Hexagonal Co6GeSi2 from first principles

This crystal was modelled from Pt6GeSi2 (P-62m; itself made from Pt2Si by substitution) by replacing Pt by Pd, then replacing Pd by Co.

VASP relaxed the cell in PBE, with PBE PAW potentials (Si, Co, Ge_d), a 500 eV cutoff, Gaussian smearing of 0.1 eV.

Computing times, on virtual CPUs of a shared server
Method | k-points | One run
PBE (VASP) | 5×5×9 | 2.8 min on 1 CPU
One run is the wall time to compute the 9-atom cell from scratch, at fixed geometry with those k-points, plus any analysis of its bands, orbitals and charges, which differs between methods.

The density of states is a broadened average over interpolated bands, and can be 20% or more from the value at the Fermi level itself. Bulk Co6GeSi2 was computed with parallel spins. At its relaxed geometry under PBE, the lower of two antiparallel starts ends about 35 meV per magnetic atom higher, and no other order was tried.

The crystal is hexagonal (P-62m). Its primitive cell in POSCAR format:
Co6GeSi2
1.0
2.9289 -5.073 0
2.9289 5.073 0
0 0 3.5268
Si Ge Co
2 1 6
Direct
0.6667 0.3333 0
0.3333 0.6667 0
0 0 0.5
0.5841 0 0.5
0.4159 0.4159 0.5
0 0.5841 0.5
0 0.2584 0
0.7416 0.7416 0
0.2584 0 0

Property | PBE
Formation energy (eV/atom) | −0.226
Spin moment per atom (μB) | 0.58
Volume per atom (Å³) | 11.64
Density of states at E_F (states/eV per atom) | 0.87

It has no band gap in PBE, and the states at the Fermi level are mainly Co d. The machine-learned potential SevenNet-0 has no result, as it relaxes the crystal to another structure.